Monoclinic LuScAu2O6 from first principles

This crystal was modelled from ScAuO3 (Cmmm) by replacing 50% of the Sc by Ga in an ordered pattern, then replacing Ga by Lu.

Structure relaxed by r2SCAN in our DFT code. Also run on that structure: the hybrid HSE06 (our DFT code) and the hybrid HISS+SOC (our DFT code). Relaxed separately: PBEsol (our DFT code).

Computing times, on virtual CPUs of a shared AMD EPYC server
Method | k-points | One run
r2SCAN (our DFT code) | 5×4×9 | 83 s on 1 CPU
PBEsol (our DFT code) | 5×4×9 | 41 s on 1 CPU
r2SCAN+rVV10 (VASP) | 5×4×9 | not given
rMS-RPBEl (VASP) | 5×4×9 | not given
HSE06 (our DFT code) | 3×3×5 | 71 s on 1 CPU
HISS+SOC (our DFT code) | 3×3×5 | 5.9 min on 4 CPUs
One run is the wall time to compute the 10-atom cell from scratch, at fixed geometry with those k-points, plus any analysis of its bands, orbitals and charges, which differs between methods.

HISS is a doubly range-separated hybrid on PBE, with exact exchange only at middle range.

{"space_group": "P2/m (No. 10)", "abc_angstrom": [6.458, 3.228, 6.603], "angles": [90, 102.6, 90], "sites": [["O", "2n", 0.1207, 0.5, 0.8645], ["O", "2m", 0.4596, 0, 0.1973], ["O", "2m", 0.1913, 0, 0.4802], ["Lu", "1e", 0.5, 0.5, 0], ["Sc", "1f", 0, 0.5, 0.5], ["Au", "1a", 0, 0, 0], ["Au", "1g", 0.5, 0, 0.5]]}

Lu has 6 O at 2.13 to 2.42 Å; Sc has 6 O at 2.05 to 2.36 Å; Au has 4 O at 1.96 to 2.08 Å.

Property | Method and value
Band gap (eV) | r2SCAN gives 0.35, HSE06 gives 1.60, PBEsol gives 0.17, HISS+SOC gives 2.40
Formation energy (eV/atom) | r2SCAN gives −1.952, PBEsol gives −1.820
Volume per atom (Å³) | r2SCAN gives 13.43, PBEsol gives 13.30
Bulk modulus (GPa) | PBEsol gives 149
Harmonic-mean electron mass (m_e) | r2SCAN gives 3.272
Shear modulus (GPa) | PBEsol gives 46
Debye temperature from elasticity (K) | PBEsol gives 324
Highest TO phonon at Γ (cm⁻¹) | r2SCAN gives 771, PBEsol gives 762

In r2SCAN the gap is indirect; the conduction edge is mainly Au d and O p.

At 0 K, r2SCAN finds no imaginary vibration at the zone centre.